Computed properties of TiNiGeSi (Pm)

The starting structure is that of NiSi (Pnma), with 1/2 of the Si replaced by Ge and 1/2 of the Ni replaced by Ti in one ordered arrangement.

PBEsol: plane-wave DFT (GPAW), gave the structure
PET-OMat-S: machine-learned potential, relaxed for itself

Computing times, on virtual CPUs of a shared server
Method | k-points | One run
PBEsol (GPAW) | 7×14×6 | 3.1 min on 8 CPUs
TPSS (VASP) | 7×14×6 | not given
PET-OMat-S | n/a | under 1 s on 1 CPU
One run is the wall time to compute the 8-atom cell from scratch, at fixed geometry with those k-points, plus any analysis of its bands, orbitals and charges, which differs between methods.

The density of states is a broadened average over interpolated bands, and can be 20% or more from the value at the Fermi level itself. The properties listed below are for a state with no moment on Ni. The k-mesh alone can make changes of about 3% in the density of states, so its trend here is hardly resolved.

The crystal is monoclinic, Pm (No. 6), with a = 5.944 Å, b = 2.892 Å, c = 6.495 Å, β = 91.4°. Its sites are Si 1b (0.319, 1/2, 0.070), 1a (0.677, 0, 0.995); Ti 1b (0.513, 1/2, 0.695), 1b (0.984, 1/2, 0.813); Ni 1a (0.491, 0, 0.311), 1a (0.022, 0, 0.175); Ge 1b (0.810, 1/2, 0.410), 1a (0.184, 0, 0.531).

Formation energy (eV/atom): PBEsol gives −0.455, PET-OMat-S gives −0.378
Volume per atom (Å³): PBEsol gives 13.95, PET-OMat-S gives 14.44
Bulk modulus (GPa): PET-OMat-S gives 126
Density of states at E_F (states/eV per atom): PBEsol gives 0.60

It has no band gap in PBEsol, and the states at the Fermi level are mainly Ti d and Ni d.

At 0 K, PET-OMat-S finds no imaginary vibration in a supercell of 16 atoms.